Sn6CuTe2 (P-62m)

Sn6CuTe2 was built from Zr6CuTe2 (P-62m) by replacing Zr by Sn.

Structure relaxed by r2SCAN in a DFT program. Relaxed separately: the hybrid HSE06, PBEsol and the machine-learned potential PET-MAD-S 1.6.

Computing times, on virtual CPUs of a shared AMD EPYC server
Method | k-points | One run
r2SCAN | 6×6×10 | 1.9 min on 1 CPU
PBEsol | 6×6×10 | 92 s on 1 CPU
r2SCAN+SOC | 6×6×10 | 3.3 min on 2 CPUs
HSE06 | 6×6×10 | 60 s on 16 CPUs
PET-MAD-S 1.6 | n/a | under 1 s on 1 CPU
One run is the wall time to compute the 9-atom cell from scratch, at fixed geometry with those k-points, plus any analysis of its bands, orbitals and charges, which differs between methods.

A machine-learned potential finds that this structure, once disturbed, distorts and gains at least 23 meV per atom. HSE06 tends to make a metal's bands too wide and its moments too large, so a GGA is often nearer to measurement. The density of states is a broadened average over interpolated bands, and can be 20% or more from the value at the Fermi level itself.

The crystal is hexagonal (P-62m). Its primitive cell in JSON:
{"lattice_angstrom": [[8.3157, 0.0, 0.0], [-4.1578, 7.2016, 0.0], [0.0, 0.0, 4.1329]], "species": ["Cu", "Sn", "Sn", "Sn", "Sn", "Sn", "Sn", "Te", "Te"], "fractional": [[0.0, 0.0, 0.0], [0.3596, 0.0, 0.0], [0.6404, 0.6404, 0.0], [0.0, 0.3596, 0.0], [0.7769, 0.0, 0.5], [0.2231, 0.2231, 0.5], [0.0, 0.7769, 0.5], [0.3333, 0.6667, 0.5], [0.6667, 0.3333, 0.5]]}

At 0 K, PET-MAD-S 1.6 finds it unstable, with imaginary vibration at the zone centre (down to 57i cm⁻¹). In r2SCAN it is unstable against its elements.

Method | Formation energy (eV/atom) | Volume per atom (Å³) | Density of states at E_F (states/eV per atom)
r2SCAN | 0.161 | 27.50 | 0.47
HSE06 | 0.120 | 27.19 | 0.42
PBEsol | 0.006 | 26.23 | 0.48
PET-MAD-S 1.6 | 0.155 | 27.44 | n/a

It has no band gap in r2SCAN, and the states at the Fermi level are mainly Sn p and Te p. It has none in HSE06 either.